Trigonal SnSi7C2Ge6 from first principles

The starting structure is that of SiGe (F-43m), with 1/8 of the Si replaced by Sn and 1/4 of the Ge replaced by C in one ordered arrangement.

Method
The geometry is from r2SCAN (VASP, 520 eV cutoff) under symmetry constraints. Values from the machine-learned potential PET-OMat-S and BEEF-vdW (VASP) follow a separate relaxation.

Computing times, on virtual CPUs of a shared Intel Xeon server
Method | k-points | One run
r2SCAN (VASP) | 8×8×8 | 4.9 min on 16 CPUs
BEEF-vdW (VASP) | 8×8×8 | 3.8 min on 16 CPUs
TPSS (VASP) | 8×8×8 | 65 min on 2 CPUs
HSE06 (VASP) | 4×4×4 | 2.1 h on 16 CPUs
PET-OMat-S | n/a | under 1 s on 1 CPU
One run is the wall time to compute the 16-atom cell from scratch, at fixed geometry with those k-points, plus any analysis of its bands, orbitals and charges, which differs between methods. Semilocal runs correct the energies, forces and stresses of HSE06 (VASP) for a coarse k-mesh, and a single run's time leaves them out.

The formation energy's elemental references include diamond-cubic C. BEEF-vdW is a GGA with nonlocal correlation for dispersion forces, fitted with surface chemistry in mind.

Structure
data_SnSi7C2Ge6
_symmetry_space_group_name_H-M 'R3m'
_symmetry_Int_Tables_number 160
_cell_length_a 3.785
_cell_length_b 3.785
_cell_length_c 74.365
_cell_angle_alpha 90
_cell_angle_beta 90
_cell_angle_gamma 120
loop_
_atom_site_label
_atom_site_fract_x
_atom_site_fract_y
_atom_site_fract_z
C1 0 0 0.9049
C2 0 0 0.7791
Si1 0 0 0.9995
Si2 0 0 0.6226
Si3 0 0 0.2458
Si4 0 0 0.8794
Si5 0 0 0.5022
Si6 0 0 0.7537
Si7 0 0 0.3765
Ge1 0 0 0.6547
Ge2 0 0 0.2778
Ge3 0 0 0.5343
Ge4 0 0 0.1575
Ge5 0 0 0.4085
Ge6 0 0 0.0316
Sn1 0 0 0.122

Properties
Property | Method and value
Formation energy (eV/atom) | r2SCAN gives 0.235, PET-OMat-S gives 0.243, BEEF-vdW gives 0.261
Volume per atom (Å³) | r2SCAN gives 19.22, PET-OMat-S gives 19.68, BEEF-vdW gives 19.89
Bulk modulus (GPa) | PET-OMat-S gives 80

It has no band gap in r2SCAN. It has none in HSE06 either.

Stability
At 0 K, PET-OMat-S finds no imaginary vibration in a supercell of 64 atoms. In r2SCAN it is unstable against its elements.